Trigonal Ti13Co8Al9 from first principles

The starting structure is Materials Project mp-1217391.

Method
VASP relaxed the atoms and the lattice in PBE, with PBE PAW potentials (Al, Ti_pv, Co), a 520 eV cutoff, Gaussian smearing of 0.1 eV and 4×4×4 k-points along the computed cell's own vectors. The spins are collinear and spin–orbit coupling is left out, so no moment has an orbital part. An atom's moment is the part within a sphere round it, so the atoms' moments needn't add up to the cell's. In a test, a search of spin orders like the one below ended with antiparallel spins for three in four known antiferromagnets, and with parallel ones for seven in eight ferromagnets.

Computing times, on virtual CPUs of a shared Intel Xeon server
Method | k-points | Work | Runs | Total CPU time
PBE (VASP) | 4×4×4 | 1 cell of 30 atoms, relaxed | 5 | 8.1 h
A total includes any relaxation, mostly from another method's geometry, and further runs for band edges, spin states, other properties or references, whose cells and meshes can differ.

The PBE formation energy is against the pure elements, each relaxed by the same method, and has no fitted corrections. In a test on known compounds, such values lay typically 0.05 eV per atom from measured enthalpies, and over 0.18 in one case of ten. It doesn't show whether the crystal is stable against other compounds.

Structure
The crystal is trigonal (R3m). Its 30-atom cell in JSON:
{"lattice_angstrom": [[4.2291, 2.4417, 6.9341], [-4.2291, 2.4417, 6.9341], [0.0, -4.8833, 6.9341]], "species": ["Al", "Al", "Al", "Al", "Al", "Al", "Al", "Al", "Al", "Ti", "Ti", "Ti", "Ti", "Ti", "Ti", "Ti", "Ti", "Ti", "Ti", "Ti", "Ti", "Ti", "Co", "Co", "Co", "Co", "Co", "Co", "Co", "Co"], "fractional": [[0.8405, 0.8405, 0.8405], [0.8376, 0.8376, 0.4831], [0.4831, 0.8376, 0.8376], [0.8376, 0.4831, 0.8376], [0.381, 0.381, 0.381], [0.3812, 0.3812, 0.8544], [0.8544, 0.3812, 0.3812], [0.3812, 0.8544, 0.3812], [0.1714, 0.1714, 0.1714], [0.7942, 0.2051, 0.7942], [0.2051, 0.7942, 0.7942], [0.7942, 0.7942, 0.2051], [0.198, 0.8178, 0.198], [0.8178, 0.198, 0.198], [0.198, 0.198, 0.8178], [0.6196, 0.6196, 0.6196], [0.6189, 0.6189, 0.1394], [0.1394, 0.6189, 0.6189], [0.6189, 0.1394, 0.6189], [0.1579, 0.1579, 0.5243], [0.5243, 0.1579, 0.1579], [0.1579, 0.5243, 0.1579], [0.9965, 0.5026, 0.9965], [0.5026, 0.9965, 0.9965], [0.9965, 0.9965, 0.5026], [0.5, 0.9975, 0.5], [0.9975, 0.5, 0.5], [0.5, 0.5, 0.9975], [0.4988, 0.4988, 0.4988], [0.9956, 0.9956, 0.9956]]}

Spin moments in μB, in the same order of atoms:
PBE: 0.00 0.00 0.00 0.00 0.00 0.00 0.00 0.00 0.00 0.53 0.53 0.53 −0.08 −0.08 −0.08 0.06 0.01 0.01 0.01 0.18 0.18 0.18 −0.01 −0.01 −0.01 0.04 0.04 0.04 0.08 −0.08

Results
Net spin moment of the 30-atom cell: PBE gives 2.38 μB
Formation energy: PBE gives −0.517 eV/atom
Volume: PBE gives 14.32 Å³ per atom

In PBE the state given has parallel spins, and no gap or one of under 0.1 eV. Its spins started with sizes of 2.5 μB on Co. The crystal was first relaxed from a start with parallel spins, and two other patterns of signs were then tried at that geometry. The first state is the one given. The nearest other had no atom with a moment of 0.1 μB or more, with a net moment of 0.01 μB for this cell, and lay 21 meV per atom of Co above it. An order that wasn't tried may lie lower. The relaxation kept the symmetry of the atoms and their starting spins. Any distortions of under 0.02 Å were then averaged out.